Relaxed structures: InGaSb2

Biaxial strain was applied to InGaSb2 in the (10-10) plane. Positive strain is tensile. The atoms and the rest of the lattice relaxed, so that the only stress is the imposed one.

InGaSb2 (P3m1), -1% biaxial strain in the (10-10) plane, relaxed in PBEsol (VASP):
{"group": "Cm", "cell": {"a": 7.768, "b": 4.41, "c": 7.278, "beta": 90.02}, "sites": [["Ga", "2a", 0.0006, 0, 0.5017], ["In", "2a", 0.1664, 0.5, 0.9973], ["Sb", "2a", 0.1689, 0.5, 0.6122], ["Sb", "2a", 0.4975, 0.5, 0.1388]]}

InGaSb2 (P3m1), -2% biaxial strain in the (10-10) plane, relaxed in PBEsol (VASP):
{"group": "Cm", "cell": {"a": 7.832, "b": 4.365, "c": 7.204, "beta": 90.05}, "sites": [["Ga", "2a", 0.0011, 0, 0.5027], ["In", "2a", 0.1663, 0.5, 0.9979], ["Sb", "2a", 0.1713, 0.5, 0.6112], ["Sb", "2a", 0.4947, 0.5, 0.1382]]}

InGaSb2 (P3m1), -3% biaxial strain in the (10-10) plane, relaxed in PBEsol (VASP):
{"group": "Cm", "cell": {"a": 7.903, "b": 4.321, "c": 7.131, "beta": 90.09}, "sites": [["Ga", "2a", 0.003, 0, 0.5041], ["In", "2a", 0.1647, 0.5, 0.9984], ["Sb", "2a", 0.1751, 0.5, 0.6099], ["Sb", "2a", 0.4906, 0.5, 0.1376]]}

InGaSb2 (P3m1), -3% biaxial strain in the (10-10) plane, other dimensions held, relaxed in PBEsol (VASP):
{"group": "Cm", "cell": {"a": 7.715, "b": 4.321, "c": 7.131, "beta": 90.0}, "sites": [["Ga", "2a", 0.0024, 0, 0.5029], ["In", "2a", 0.1649, 0.5, 0.9972], ["Sb", "2a", 0.1722, 0.5, 0.6111], ["Sb", "2a", 0.4939, 0.5, 0.1387]]}
